Relaxed structures: SiGe

Films of SiGe with (100) faces were cut to different thicknesses. Hydrogen caps every broken bond. Indices refer to the conventional cell of the ordered crystal (I-4m2). On the cubic axes of the simpler crystal in which Si and Ge aren't told apart, (100) is of the type {110}. The in-plane lattice was held at the bulk's, and all atoms relaxed.

The (100) surface of SiGe (I-4m2), 7.9 Å film, hydrogen-capped, relaxed in PBEsol (GPAW):
36
Lattice="3.9314 0 0 0 16.6526 0 0 0 21.4528" pbc="T T F"
H 1.966 3.574 6.485
H 0 11.64 6.477
H 1.966 14.823 6.53
H 0 0.429 6.63
H 0 6.129 6.579
H 1.966 9.24 6.635
Si 0 1.339 7.836
Ge 1.966 2.698 7.78
Si 0 7.012 7.804
Si 1.966 8.321 7.835
Ge 0 12.508 7.779
Ge 1.966 13.921 7.809
Ge 1.966 4.162 9.733
Ge 0 5.603 9.743
Ge 0 11.054 9.738
Si 1.966 9.668 9.759
Si 1.966 15.318 9.754
Si 0 16.649 9.764
Si 0 1.342 11.694
Ge 1.966 2.727 11.715
Si 0 6.992 11.699
Si 1.966 8.323 11.689
Ge 0 12.488 11.72
Ge 1.966 13.929 11.71
Ge 0 5.594 13.644
Si 1.966 9.666 13.617
Si 1.966 15.339 13.648
Si 0 16.647 13.618
Ge 1.966 4.182 13.674
Ge 0 11.024 13.672
H 0 0.914 14.818
H 1.966 8.756 14.823
H 0 6.497 14.923
H 1.966 14.456 14.874
H 1.966 3.314 14.976
H 0 11.901 14.968
